Relaxed structures: GaAlN2

A uniaxial stress strained GaAlN2 along [1-100]. Positive strain is tensile. The atoms and the rest of the lattice relaxed, so that the only stress is the imposed one.

GaAlN2 (P3m1), +1.2% uniaxial strain along [1-100], relaxed in PBE (VASP):
{"group": "Cm", "cell": {"a": 5.56, "b": 3.161, "c": 15.387, "beta": 90.01}, "sites": [["Al", "2a", 0.0002, 0, 0.5027], ["Al", "2a", 0.0003, 0, 0.1692], ["Al", "2a", 0.3329, 0, 0.6645], ["Ga", "2a", 0.0005, 0, 0.8309], ["Ga", "2a", 0.3329, 0, 0.3354], ["Ga", "2a", 0.333, 0, 0.0021], ["N", "2a", 0.0013, 0, 0.7017], ["N", "2a", 0.0015, 0, 0.3786], ["N", "2a", 0.0016, 0, 0.0451], ["N", "2a", 0.3319, 0, 0.5404], ["N", "2a", 0.3319, 0, 0.8734], ["N", "2a", 0.332, 0, 0.2063]]}

GaAlN2 (P3m1), +2.4% uniaxial strain along [1-100], relaxed in PBE (VASP):
{"group": "Cm", "cell": {"a": 5.626, "b": 3.151, "c": 15.353, "beta": 90.01}, "sites": [["Al", "2a", 0.0003, 0, 0.5028], ["Al", "2a", 0.0006, 0, 0.1694], ["Al", "2a", 0.3326, 0, 0.6646], ["Ga", "2a", 0.001, 0, 0.831], ["Ga", "2a", 0.3324, 0, 0.3356], ["Ga", "2a", 0.3327, 0, 0.0023], ["N", "2a", 0.0025, 0, 0.7015], ["N", "2a", 0.0028, 0, 0.3784], ["N", "2a", 0.0031, 0, 0.0449], ["N", "2a", 0.3306, 0, 0.5402], ["N", "2a", 0.3306, 0, 0.8732], ["N", "2a", 0.3308, 0, 0.2061]]}

GaAlN2 (P3m1), +3.6% uniaxial strain along [1-100], relaxed in PBE (VASP):
{"group": "Cm", "cell": {"a": 5.692, "b": 3.142, "c": 15.317, "beta": 90.01}, "sites": [["Al", "2a", 0.0004, 0, 0.503], ["Al", "2a", 0.0008, 0, 0.1696], ["Al", "2a", 0.3323, 0, 0.6647], ["Ga", "2a", 0.0014, 0, 0.8312], ["Ga", "2a", 0.3321, 0, 0.3358], ["Ga", "2a", 0.3324, 0, 0.0025], ["N", "2a", 0.0035, 0, 0.7013], ["N", "2a", 0.004, 0, 0.3783], ["N", "2a", 0.0043, 0, 0.0447], ["N", "2a", 0.3294, 0, 0.5401], ["N", "2a", 0.3295, 0, 0.873], ["N", "2a", 0.3297, 0, 0.206]]}

GaAlN2 (P3m1), +3.6% uniaxial strain along [1-100], other dimensions held, relaxed in PBE (VASP):
{"group": "Cm", "cell": {"a": 5.692, "b": 3.172, "c": 15.418, "beta": 90.0}, "sites": [["Al", "2a", 0.0003, 0, 0.5029], ["Al", "2a", 0.0006, 0, 0.1694], ["Al", "2a", 0.3326, 0, 0.6646], ["Ga", "2a", 0.001, 0, 0.8312], ["Ga", "2a", 0.3324, 0, 0.3357], ["Ga", "2a", 0.3327, 0, 0.0024], ["N", "2a", 0.0028, 0, 0.7014], ["N", "2a", 0.0031, 0, 0.3783], ["N", "2a", 0.0034, 0, 0.0448], ["N", "2a", 0.3303, 0, 0.5402], ["N", "2a", 0.3303, 0, 0.873], ["N", "2a", 0.3305, 0, 0.206]]}
